Rb2CaSnO4 (P2/m)

This crystal was modelled from K2CaSnO4 (P2/m) by replacing K by Rb.

Method
Structure relaxed by r2SCAN in our DFT code. Also run on that structure: the hybrid HSE06 (our DFT code). Relaxed separately: PBEsol (our DFT code) and the machine-learned potential MACE-MPA-0+D3(BJ).

Computing times, on virtual CPUs of a shared AMD EPYC server
Method | k-points | One run
r2SCAN (our DFT code) | 5×8×4 | 42 s on 1 CPU
PBEsol (our DFT code) | 5×8×4 | 37 s on 1 CPU
r2SCAN+D3(BJ) (our DFT code) | 5×8×4 | 23 s on 1 CPU
mBEEF (VASP) | 5×8×4 | not given
Hartree-Fock (VASP) | 3×4×2 | not given
HSE06 (our DFT code) | 3×4×2 | 31 s on 1 CPU
MACE-MPA-0+D3(BJ) | n/a | under 1 s on 1 CPU
One run is the wall time to compute the 8-atom cell from scratch, at fixed geometry with those k-points, plus any analysis of its bands, orbitals and charges, which differs between methods.

Structure
The crystal is monoclinic (P2/m). Its primitive cell in POSCAR format:
Rb2CaSnO4
1.0
5.8985 0 -0.0001
0 3.3691 0
-1.9812 0 6.4249
O Rb Ca Sn
4 2 1 1
Direct
0.2621 0 0.6708
0.7379 0 0.3292
0.297 0.5 0.3233
0.703 0.5 0.6767
0 0 0
0.5 0.5 0
0 0.5 0.5
0.5 0 0.5

Properties
Property | Method and value
Band gap (eV) | r2SCAN gives 2.60, HSE06 gives 3.57, PBEsol gives 1.94
Formation energy (eV/atom) | r2SCAN gives −2.074, PBEsol gives −1.948, MACE-MPA-0+D3(BJ) gives −2.131
Volume per atom (Å³) | r2SCAN gives 15.96, PBEsol gives 15.78, MACE-MPA-0+D3(BJ) gives 16.13
Mean static permittivity | r2SCAN gives 12.0, PBEsol gives 13.4
Bulk modulus (GPa) | PBEsol gives 82, MACE-MPA-0+D3(BJ) gives 78
Harmonic-mean electron mass (m_e) | r2SCAN gives 0.336, PBEsol gives 0.311
Harmonic-mean hole mass (m_e) | PBEsol gives 1.29
Mean electronic permittivity | r2SCAN gives 3.47, PBEsol gives 3.83

In r2SCAN the gap is nearly direct; the valence edge is mainly O p; the conduction edge is mainly Rb s and O s. Hartree-Fock typically makes a semiconductor's gap 5.9 eV too wide. Hartree-Fock in the program VASP disagrees on the band gap, giving 11.70 eV.

Stability
At 0 K, r2SCAN finds no imaginary vibration at the zone centre.